Relaxed structures: Ti4MoSi3

One point defect at a time was put into Ti4MoSi3: Si-on-Mo antisite; Ti-on-Mo antisite; O interstitial. The perfect cell has 32 atoms. Its lattice was held, and the atoms relaxed.

A neutral Si-on-Mo antisite in Ti4MoSi3 (Cmmm), 32-atom cell, relaxed in r2SCAN:
{"group": "C2/m", "cell": {"a": 9.134, "b": 11.634, "c": 9.134, "beta": 103.75}, "sites": [["Mo", "2c", 0, 0, 0.5], ["Mo", "4i", 0.2355, 0, 0.2608], ["Si", "2a", 0, 0, 0], ["Si", "2b", 0, 0.5, 0], ["Si", "2d", 0, 0.5, 0.5], ["Si", "4g", 0, 0.2429, 0], ["Si", "4h", 0, 0.2445, 0.5], ["Si", "4i", 0.2497, 0, 0.748], ["Si", "8j", 0.2423, 0.2318, 0.2488], ["Ti", "8j", 0.0013, 0.3763, 0.7528], ["Ti", "8j", 0.0158, 0.1307, 0.7521], ["Ti", "8j", 0.2439, 0.3742, 0.0025], ["Ti", "8j", 0.2453, 0.3713, 0.4885]]}

A neutral Si-on-Mo antisite in Ti4MoSi3 (Cmmm), 32-atom cell, relaxed in PBEsol:
{"group": "C2/m", "cell": {"a": 9.069, "b": 11.551, "c": 9.069, "beta": 103.44}, "sites": [["Mo", "2b", 0, 0.5, 0], ["Mo", "4i", 0.236, 0.5, 0.7604], ["Si", "2a", 0, 0, 0], ["Si", "2c", 0, 0, 0.5], ["Si", "2d", 0, 0.5, 0.5], ["Si", "4g", 0, 0.2562, 0], ["Si", "4h", 0, 0.2555, 0.5], ["Si", "4i", 0.2498, 0.5, 0.2474], ["Si", "8j", 0.2424, 0.2676, 0.7487], ["Ti", "8j", 0.0011, 0.1239, 0.2522], ["Ti", "8j", 0.0155, 0.3696, 0.2522], ["Ti", "8j", 0.2443, 0.1257, 0.5028], ["Ti", "8j", 0.245, 0.1286, 0.9891]]}

A neutral Si-on-Mo antisite in Ti4MoSi3 (Cmmm), 32-atom cell, relaxed in r2SCAN+D3(BJ):
{"group": "C2/m", "cell": {"a": 9.077, "b": 11.557, "c": 9.077, "beta": 103.76}, "sites": [["Mo", "2c", 0, 0, 0.5], ["Mo", "4i", 0.236, 0, 0.2602], ["Si", "2a", 0, 0, 0], ["Si", "2b", 0, 0.5, 0], ["Si", "2d", 0, 0.5, 0.5], ["Si", "4g", 0, 0.2439, 0], ["Si", "4h", 0, 0.2447, 0.5], ["Si", "4i", 0.2496, 0.5, 0.2514], ["Si", "8j", 0.2423, 0.233, 0.2487], ["Ti", "8j", 0.0014, 0.3761, 0.7525], ["Ti", "8j", 0.0154, 0.1306, 0.7522], ["Ti", "8j", 0.2444, 0.3741, 0.0023], ["Ti", "8j", 0.2453, 0.3713, 0.4889]]}

A neutral Ti-on-Mo antisite in Ti4MoSi3 (Cmmm), 32-atom cell, relaxed in r2SCAN:
{"group": "C2/m", "cell": {"a": 9.134, "b": 11.634, "c": 9.134, "beta": 103.75}, "sites": [["Mo", "2c", 0, 0, 0.5], ["Mo", "4i", 0.2493, 0.5, 0.7513], ["Si", "2a", 0, 0, 0], ["Si", "2d", 0, 0.5, 0.5], ["Si", "4g", 0, 0.2629, 0], ["Si", "4h", 0, 0.2384, 0.5], ["Si", "4i", 0.2479, 0.5, 0.2494], ["Si", "8j", 0.2491, 0.2396, 0.2497], ["Ti", "2b", 0, 0.5, 0], ["Ti", "8j", 0.0032, 0.1271, 0.7533], ["Ti", "8j", 0.0043, 0.3711, 0.255], ["Ti", "8j", 0.2454, 0.1282, 0.995], ["Ti", "8j", 0.2464, 0.3723, 0.4976]]}

A neutral Ti-on-Mo antisite in Ti4MoSi3 (Cmmm), 32-atom cell, relaxed in PBEsol:
{"group": "C2/m", "cell": {"a": 9.069, "b": 11.551, "c": 9.069, "beta": 103.44}, "sites": [["Mo", "2b", 0, 0.5, 0], ["Mo", "4i", 0.2494, 0, 0.2511], ["Si", "2a", 0, 0, 0], ["Si", "2d", 0, 0.5, 0.5], ["Si", "4g", 0, 0.2616, 0], ["Si", "4h", 0, 0.2375, 0.5], ["Si", "4i", 0.2481, 0, 0.7497], ["Si", "8j", 0.2489, 0.2609, 0.7497], ["Ti", "2c", 0, 0, 0.5], ["Ti", "8j", 0.0037, 0.3731, 0.2535], ["Ti", "8j", 0.0043, 0.1288, 0.7549], ["Ti", "8j", 0.2455, 0.3719, 0.495], ["Ti", "8j", 0.2462, 0.1275, 0.9973]]}

A neutral Ti-on-Mo antisite in Ti4MoSi3 (Cmmm), 32-atom cell, relaxed in r2SCAN+D3(BJ):
{"group": "C2/m", "cell": {"a": 9.077, "b": 11.557, "c": 9.077, "beta": 103.76}, "sites": [["Mo", "2c", 0, 0, 0.5], ["Mo", "4i", 0.2493, 0.5, 0.7513], ["Si", "2a", 0, 0, 0], ["Si", "2d", 0, 0.5, 0.5], ["Si", "4g", 0, 0.2622, 0], ["Si", "4h", 0, 0.2391, 0.5], ["Si", "4i", 0.248, 0.5, 0.2495], ["Si", "8j", 0.2492, 0.24, 0.2497], ["Ti", "2b", 0, 0.5, 0], ["Ti", "8j", 0.0032, 0.1271, 0.7532], ["Ti", "8j", 0.0043, 0.3712, 0.2547], ["Ti", "8j", 0.2456, 0.1282, 0.9951], ["Ti", "8j", 0.2465, 0.3723, 0.4976]]}

A neutral O interstitial in Ti4MoSi3 (Cmmm), 32-atom cell, relaxed in r2SCAN:
{"group": "C2/m", "cell": {"a": 9.134, "b": 11.634, "c": 9.134, "beta": 103.75}, "sites": [["Mo", "4i", 0.1216, 0, 0.3767], ["Mo", "4i", 0.1453, 0.5, 0.8555], ["O", "2b", 0, 0.5, 0], ["Si", "4i", 0.1196, 0.5, 0.3748], ["Si", "4i", 0.1233, 0, 0.879], ["Si", "8j", 0.1176, 0.2389, 0.373], ["Si", "8j", 0.1282, 0.2591, 0.8732], ["Ti", "8j", 0.1182, 0.1317, 0.1246], ["Ti", "8j", 0.1248, 0.3743, 0.1247], ["Ti", "8j", 0.1263, 0.3701, 0.6163], ["Ti", "8j", 0.1344, 0.1265, 0.6309]]}

A neutral O interstitial in Ti4MoSi3 (Cmmm), 32-atom cell, relaxed in PBEsol:
{"group": "C2/m", "cell": {"a": 9.069, "b": 11.551, "c": 9.069, "beta": 103.44}, "sites": [["Mo", "4i", 0.1212, 0.5, 0.8768], ["Mo", "4i", 0.1457, 0, 0.3555], ["O", "2c", 0, 0, 0.5], ["Si", "4i", 0.1196, 0, 0.8748], ["Si", "4i", 0.1239, 0.5, 0.3784], ["Si", "8j", 0.1178, 0.2612, 0.8733], ["Si", "8j", 0.1288, 0.2407, 0.3737], ["Ti", "8j", 0.1177, 0.3685, 0.6245], ["Ti", "8j", 0.1244, 0.1253, 0.6249], ["Ti", "8j", 0.1264, 0.1298, 0.1162], ["Ti", "8j", 0.1346, 0.3734, 0.1307]]}

A neutral O interstitial in Ti4MoSi3 (Cmmm), 32-atom cell, relaxed in r2SCAN+D3(BJ):
{"group": "C2/m", "cell": {"a": 9.077, "b": 11.557, "c": 9.077, "beta": 103.76}, "sites": [["Mo", "4i", 0.1216, 0, 0.3766], ["Mo", "4i", 0.1453, 0.5, 0.8554], ["O", "2b", 0, 0.5, 0], ["Si", "4i", 0.1197, 0.5, 0.3749], ["Si", "4i", 0.1235, 0, 0.8788], ["Si", "8j", 0.1177, 0.2395, 0.3729], ["Si", "8j", 0.1282, 0.2587, 0.8734], ["Ti", "8j", 0.1182, 0.1316, 0.1245], ["Ti", "8j", 0.125, 0.3741, 0.125], ["Ti", "8j", 0.1264, 0.37, 0.6165], ["Ti", "8j", 0.1341, 0.1266, 0.6306]]}
